Relaxed structures: Nb2CP

In Nb2CP, one Nb atom in 16 was replaced by Zr or Ta. All runs used one cell of 32 atoms, in which the atoms and the lattice relaxed.

Nb2CP (P63/mmc), relaxed in PBEsol (GPAW):
{"group": "P6_3/mmc", "cell": {"a": 3.263, "c": 11.535}, "sites": [["C", "2a", 0, 0, 0], ["Nb", "4f", "1/3", "2/3", 0.0995], ["P", "2d", "1/3", "2/3", 0.75]]}

Nb2CP (P63/mmc), relaxed in r2SCAN+rVV10 (VASP):
{"group": "P6_3/mmc", "cell": {"a": 3.298, "c": 11.532}, "sites": [["C", "2a", 0, 0, 0], ["Nb", "4f", "1/3", "2/3", 0.5995], ["P", "2c", "1/3", "2/3", 0.25]]}

Zr substituting for Nb in Nb2CP (P63/mmc), 1 in 16, relaxed in PBEsol (GPAW):
{"group": "P3m1", "cell": {"a": 6.546, "c": 11.559}, "sites": [["C", "1b", "1/3", "2/3", 0.5005], ["C", "1b", "1/3", "2/3", 0.9992], ["C", "3d", 0.3322, 0.1661, 0.9995], ["C", "3d", 0.336, 0.168, 0.5023], ["Nb", "1a", 0, 0, 0.0993], ["Nb", "1c", "2/3", "1/3", 0.6015], ["Nb", "1c", "2/3", "1/3", 0.9004], ["Nb", "3d", 0.1665, 0.333, 0.9003], ["Nb", "3d", 0.1673, 0.3346, 0.6013], ["Nb", "3d", 0.5002, 0.0003, 0.0981], ["Nb", "3d", 0.5002, 0.0004, 0.4013], ["P", "1a", 0, 0, 0.7502], ["P", "1c", "2/3", "1/3", 0.2495], ["P", "3d", 0.0002, 0.5001, 0.7508], ["P", "3d", 0.1698, 0.3396, 0.2474], ["Zr", "1a", 0, 0, 0.3965]]}

Ta substituting for Nb in Nb2CP (P63/mmc), 1 in 16, relaxed in PBEsol (GPAW):
{"group": "P3m1", "cell": {"a": 6.526, "c": 11.534}, "sites": [["C", "1b", "1/3", "2/3", 0.0002], ["C", "1b", "1/3", "2/3", 0.5003], ["C", "3d", 0.3316, 0.1658, 0.4995], ["C", "3d", 0.3331, 0.1666, 0], ["Nb", "1a", 0, 0, 0.0995], ["Nb", "1c", "2/3", "1/3", 0.5987], ["Nb", "1c", "2/3", "1/3", 0.9005], ["Nb", "3d", 0.0005, 0.5003, 0.4006], ["Nb", "3d", 0.1667, 0.3333, 0.9006], ["Nb", "3d", 0.1669, 0.3338, 0.5998], ["Nb", "3d", 0.5002, 0.0005, 0.0995], ["P", "1a", 0, 0, 0.7501], ["P", "1c", "2/3", "1/3", 0.25], ["P", "3d", 0.1667, 0.3334, 0.2502], ["P", "3d", 0.5002, 0.0004, 0.75], ["Ta", "1a", 0, 0, 0.4003]]}

Ta substituting for Nb in Nb2CP (P63/mmc), 1 in 16, relaxed in r2SCAN+rVV10 (VASP):
{"group": "P3m1", "cell": {"a": 6.596, "c": 11.526}, "sites": [["C", "1b", "1/3", "2/3", 0.0003], ["C", "1b", "1/3", "2/3", 0.5004], ["C", "3d", 0.3305, 0.1652, 0.4992], ["C", "3d", 0.3331, 0.1665, 0], ["Nb", "1a", 0, 0, 0.0995], ["Nb", "1c", "2/3", "1/3", 0.5984], ["Nb", "1c", "2/3", "1/3", 0.9005], ["Nb", "3d", 0.0006, 0.5003, 0.4006], ["Nb", "3d", 0.1667, 0.3333, 0.9006], ["Nb", "3d", 0.167, 0.3341, 0.5999], ["Nb", "3d", 0.5003, 0.0006, 0.0996], ["P", "1a", 0, 0, 0.7501], ["P", "1c", "2/3", "1/3", 0.2501], ["P", "3d", 0.1665, 0.3331, 0.2504], ["P", "3d", 0.5003, 0.0006, 0.7499], ["Ta", "1a", 0, 0, 0.4004]]}
